Relaxed structures: CaPd6Cu6

One point defect at a time was put into CaPd6Cu6: Cu vacancy (site 1 of 2); Pd-on-Cu antisite (site 2 of 2); Pd vacancy (site 2 of 3). The perfect cell has 26 atoms. Its lattice was held, and the atoms relaxed.

A neutral Cu vacancy (site 1 of 2) in CaPd6Cu6 (C2/m), 26-atom cell, relaxed in r2SCAN:
25
Lattice="2.4592 4.2899 4.3879 2.4592 -4.2899 4.3879 7.3777 -4.2899 -4.3879" pbc="T T T"
Pd 7.372 -4.29 -1.308
Pd 4.922 -2.958 0.005
Pd 2.449 -1.708 -0.021
Pd 7.387 -1.657 -0.005
Ca 0.034 0 0.028
Ca 4.885 0 0.02
Pd 7.381 -4.29 1.339
Cu 7.382 0 2.07
Cu 8.616 -6.434 2.191
Cu 1.243 -2.1 2.189
Cu 3.669 -2.096 2.182
Cu 6.146 -2.143 2.185
Cu 8.616 -2.146 2.191
Cu 1.243 2.1 2.189
Cu 3.669 2.096 2.182
Cu 4.9 -4.29 2.337
Cu 9.855 -4.29 2.326
Pd 4.924 0 3.068
Pd 4.908 -2.582 4.367
Pd 9.846 -2.633 4.383
Pd 2.455 -1.317 4.378
Pd 7.381 -1.331 4.393
Pd 2.455 1.317 4.378
Pd 4.915 0 5.73
Cu 8.605 -2.147 6.573

A neutral Cu vacancy (site 1 of 2) in CaPd6Cu6 (C2/m), 26-atom cell, relaxed in PBEsol:
25
Lattice="2.4406 4.2624 4.3666 2.4408 -4.2625 4.3666 7.3222 -4.2627 -4.3666" pbc="T T T"
Pd 7.317 -4.263 -1.29
Pd 4.883 -2.944 0.003
Pd 2.43 -1.702 -0.021
Pd 7.332 -1.659 -0.005
Ca 0.031 0 0.025
Ca 4.851 0 0.019
Pd 7.326 -4.263 1.325
Cu 7.326 0 2.051
Cu 8.551 -6.393 2.181
Cu 1.235 -2.08 2.177
Cu 3.641 -2.076 2.169
Cu 6.099 -2.13 2.174
Cu 8.551 -2.132 2.181
Cu 1.234 2.08 2.177
Cu 3.641 2.075 2.169
Cu 4.861 -4.263 2.33
Cu 9.783 -4.263 2.323
Pd 4.887 0 3.067
Pd 4.87 -2.561 4.345
Pd 9.773 -2.604 4.361
Pd 2.438 -1.304 4.358
Pd 7.324 -1.319 4.37
Pd 2.438 1.304 4.358
Pd 4.877 0 5.695
Cu 8.54 -2.133 6.541

A neutral Pd-on-Cu antisite (site 2 of 2) in CaPd6Cu6 (C2/m), 26-atom cell, relaxed in r2SCAN:
26
Lattice="2.4592 4.2899 4.3879 2.4592 -4.2899 4.3879 7.3777 -4.2899 -4.3879" pbc="T T T"
Cu 3.689 -2.145 -2.194
Cu 6.114 -2.138 -2.176
Pd 7.339 -4.338 -1.306
Pd 9.81 -5.609 -0.046
Pd 4.913 -2.963 0.003
Pd 2.464 -1.647 -0.009
Pd 7.351 -1.634 0.049
Ca 0 0 0
Ca 4.918 0 0
Pd 7.372 -4.287 1.33
Cu 2.48 -0.023 2.056
Cu 7.371 0.004 2.079
Cu 8.599 -2.152 2.202
Cu 1.23 -2.145 2.194
Cu 3.697 -2.137 2.186
Cu 6.148 -2.145 2.194
Pd 1.23 2.145 2.194
Cu 4.925 -4.294 2.309
Cu 9.816 -4.267 2.332
Pd 4.924 -0.003 3.058
Pd 4.945 -2.656 4.338
Pd 9.832 -2.643 4.396
Pd 7.384 -1.327 4.384
Pd 2.486 1.319 4.434
Pd 4.957 0.048 5.693
Cu 6.182 -2.152 6.563

A neutral Pd-on-Cu antisite (site 2 of 2) in CaPd6Cu6 (C2/m), 26-atom cell, relaxed in PBEsol:
26
Lattice="2.4406 4.2624 4.3666 2.4408 -4.2625 4.3666 7.3222 -4.2627 -4.3666" pbc="T T T"
Cu 3.661 -2.131 -2.183
Cu 6.068 -2.124 -2.165
Pd 7.289 -4.305 -1.291
Pd 4.875 -2.948 0.004
Pd 2.446 -1.648 -0.008
Pd 7.297 -1.637 0.045
Ca 0 0 0
Ca 4.881 0 0
Pd 7.315 -4.259 1.315
Cu 2.462 -0.023 2.039
Cu 7.316 0.003 2.06
Cu 1.22 -2.131 2.183
Cu 3.668 -2.126 2.176
Cu 6.102 -2.131 2.183
Cu 8.535 -2.137 2.191
Pd 1.22 2.131 2.183
Cu 4.887 -4.266 2.306
Cu 9.742 -4.24 2.328
Pd 4.888 -0.004 3.051
Pd 4.906 -2.626 4.321
Pd 2.418 -1.308 4.326
Pd 9.758 -2.614 4.374
Pd 7.329 -1.315 4.363
Pd 2.464 1.307 4.407
Pd 4.915 0.043 5.657
Cu 6.136 -2.139 6.532

A neutral Pd vacancy (site 2 of 3) in CaPd6Cu6 (C2/m), 26-atom cell, relaxed in r2SCAN:
25
Lattice="2.4592 4.2899 4.3879 2.4592 -4.2899 4.3879 7.3777 -4.2899 -4.3879" pbc="T T T"
Cu 3.694 -2.14 -2.187
Cu 8.583 -2.138 -2.151
Cu 6.174 -2.128 -2.146
Pd 7.365 -4.285 -1.331
Pd 4.961 -2.963 0.013
Pd 9.795 -2.963 -0.013
Pd 2.459 -1.662 0
Ca 5 -0.042 0
Ca 9.755 -0.042 0
Pd 7.39 -4.285 1.331
Cu 8.582 -2.128 2.146
Cu 2.451 -0.002 2.069
Cu 7.384 0.025 2.096
Cu 3.697 -2.148 2.191
Cu 6.172 -2.138 2.151
Cu 11.062 -2.14 2.187
Cu 3.681 2.142 2.197
Cu 4.926 -4.292 2.318
Cu 9.831 -4.265 2.292
Pd 4.93 -0.008 3.052
Pd 4.918 -2.669 4.388
Pd 9.837 -2.564 4.388
Pd 2.484 -1.339 4.404
Pd 7.353 -1.339 4.372
Pd 4.907 -0.008 5.724

A neutral Pd vacancy (site 2 of 3) in CaPd6Cu6 (C2/m), 26-atom cell, relaxed in PBEsol:
25
Lattice="2.4406 4.2624 4.3666 2.4408 -4.2625 4.3666 7.3222 -4.2627 -4.3666" pbc="T T T"
Cu 3.665 -2.126 -2.178
Cu 6.126 -2.114 -2.13
Cu 8.52 -2.124 -2.134
Pd 7.31 -4.259 -1.315
Pd 4.913 -2.954 0.012
Pd 9.731 -2.954 -0.012
Pd 2.441 -1.658 0
Ca 4.961 -0.042 0
Ca 9.683 -0.042 0
Pd 7.334 -4.259 1.315
Cu 6.124 -2.124 2.134
Cu 8.519 -2.114 2.13
Cu 2.433 -0.002 2.054
Cu 7.328 0.024 2.073
Cu 3.668 -2.135 2.182
Cu 3.654 2.128 2.185
Cu 4.89 -4.264 2.313
Cu 9.757 -4.238 2.293
Pd 4.893 -0.008 3.047
Pd 7.298 -1.329 4.347
Pd 4.881 -2.641 4.367
Pd 9.763 -2.535 4.367
Pd 2.465 -1.329 4.386
Pd 4.87 -0.008 5.686
Cu 3.657 2.136 6.545
